Computed properties of Ni2TaAl3 (Cmmm)

This crystal was built from Ti2NbAl3 (Cmmm) by replacing Nb by Ta, then replacing Ti by Ni.

The geometry is from r2SCAN (our DFT code, 500 eV cutoff) under symmetry constraints. Values from the hybrid HSE06 (our DFT code), PBEsol (our DFT code) and the machine-learned potential PET-OMat-S follow a separate relaxation.

Computing times, on virtual CPUs of a shared AMD EPYC server
Method | k-points | One run
r2SCAN (our DFT code) | 11×11×10 | 81 s on 1 CPU
PBEsol (our DFT code) | 11×11×10 | 44 s on 1 CPU
OFR2 (VASP) | 11×11×10 | not given
r2SCAN (our DFT code, second run) | 11×11×10 | 40 s on 1 CPU
HSE06 (our DFT code) | 9×9×8 | 33 s on 6 CPUs
HISS (our DFT code) | 9×9×8 | 42 s on 6 CPUs
PET-OMat-S | n/a | under 1 s on 1 CPU
PBEsol+DMFT (w2dynamics) | 10×10×10 | not given
One run is the wall time to compute the 6-atom cell from scratch, at fixed geometry with those k-points, plus any analysis of its bands, orbitals and charges, which differs between methods. DMFT's k-points and times are for primitive cells, which can have fewer atoms, and one run covers its bands and all the iterations of its loop.

The properties listed below are for a state with no moment on Ni. HSE06 tends to make a metal's bands too wide and its moments too large, so a GGA is often nearer to measurement. The density of states is a broadened average over interpolated bands, and can be 20% or more from the value at the Fermi level itself.

The crystal is orthorhombic (Cmmm). Its primitive cell in POSCAR format:
Ni2TaAl3
1.0
1.9213 -5.755 0
1.9213 5.755 0
0 0 3.6853
Al Ni Ta
3 2 1
Direct
0.5 0.5 0.5
0.8263 0.1737 0.5
0.1737 0.8263 0.5
0.6727 0.3273 0
0.3273 0.6727 0
0 0 0

Property | r2SCAN | HSE06 | PBEsol | PET-OMat-S
Formation energy (eV/atom) | −0.381 | −0.396 | −0.371 | −0.368
Volume per atom (Å³) | 13.58 | 13.62 | 13.50 | 13.85
Bulk modulus (GPa) | n/a | 161 | 163 | 149
Density of states at E_F (states/eV per atom) | 0.50 | 0.38 | 0.54 | n/a
Shear modulus (GPa) | n/a | 75 | 80 | 69
Debye temperature from elasticity (K) | n/a | 435 | 447 | 417
Highest phonon at Γ (cm⁻¹) | 403 | 405 | 397 | 384

It has no band gap in r2SCAN, and the states at the Fermi level are mainly Ni d and Ta d. It has none in HSE06 or HISS either. The force field EAM has no result, as it relaxes the parent to another structure. Dynamical mean-field theory (PBEsol+DMFT in w2dynamics; U = 8.5 eV and J = 0.93 eV on Ni d) describes the paramagnet at 600 K. Such results depend on U and J. The paramagnet is a Fermi liquid. It has a mass enhancement of 1.2 and no large unscreened d moment.

At 0 K, r2SCAN finds no imaginary vibration at the zone centre.